Magnetic moments of La2Fe17B3 (R-3m)

The starting structure is that of Ce2Fe17C3 (R-3m), with C replaced by B, and Ce replaced by La.

VASP relaxed the atoms and the lattice in PBE, with PBE PAW potentials (B, Fe_pv, La), a 520 eV cutoff, Gaussian smearing of 0.1 eV and 4×4×4 k-points along the computed cell's own vectors. The spins are collinear and spin–orbit coupling is left out, so no moment has an orbital part. An atom's moment is the part within a sphere round it, so the atoms' moments needn't add up to the cell's. In a test, such moments on V to Ni lay typically 0.2 to 0.4 μB from measured ordered moments.

Computing times, on virtual CPUs of a shared Intel Xeon server
Method | k-points | Work | Runs | Total CPU time
PBE (VASP) | 4×4×4 | 1 cell of 22 atoms, relaxed | 2 | 2 h
A total includes any relaxation, mostly from another method's geometry, and further runs for band edges, spin states, other properties or references, whose cells and meshes can differ.

The PBE formation energy is against the pure elements, each relaxed by the same method, and has no fitted corrections. In a test on known compounds, such values lay typically 0.05 eV per atom from measured enthalpies, and over 0.18 in one case of ten. It doesn't show whether the crystal is stable against other compounds.

Property | Method and value
Net spin moment of the 22-atom cell | PBE gives 34.78 μB
Formation energy | PBE gives −0.008 eV/atom
Volume | PBE gives 12.94 Å³ per atom

In PBE the state given has parallel spins, and no gap or one of under 0.1 eV. Its spins started with sizes of 3 μB on Fe. The crystal was relaxed from a start with parallel spins. No other order was tried, so the true one is left open. The relaxation kept the symmetry of the atoms and their starting spins. Any distortions of under 0.02 Å were then averaged out.

The crystal is trigonal, R-3m (No. 166, hexagonal axes), with a = 8.888 Å, c = 12.487 Å. These and the sites are of the conventional cell, and the computed one has 22 atoms.

Element | Site | Position | Spin moment in PBE (μB)
B | 9e | 0, 1/2, 0 | −0.20
Fe | 9d | 0, 1/2, 1/2 | 2.45
Fe | 18f | 0, 0.2796, 0 | 1.93
Fe | 18h | 0.1593, 0.3185, 0.1755 | 2.17
Fe | 6c | 0, 0, 0.0950 | 2.66
La | 6c | 0, 0, 0.3472 | −0.26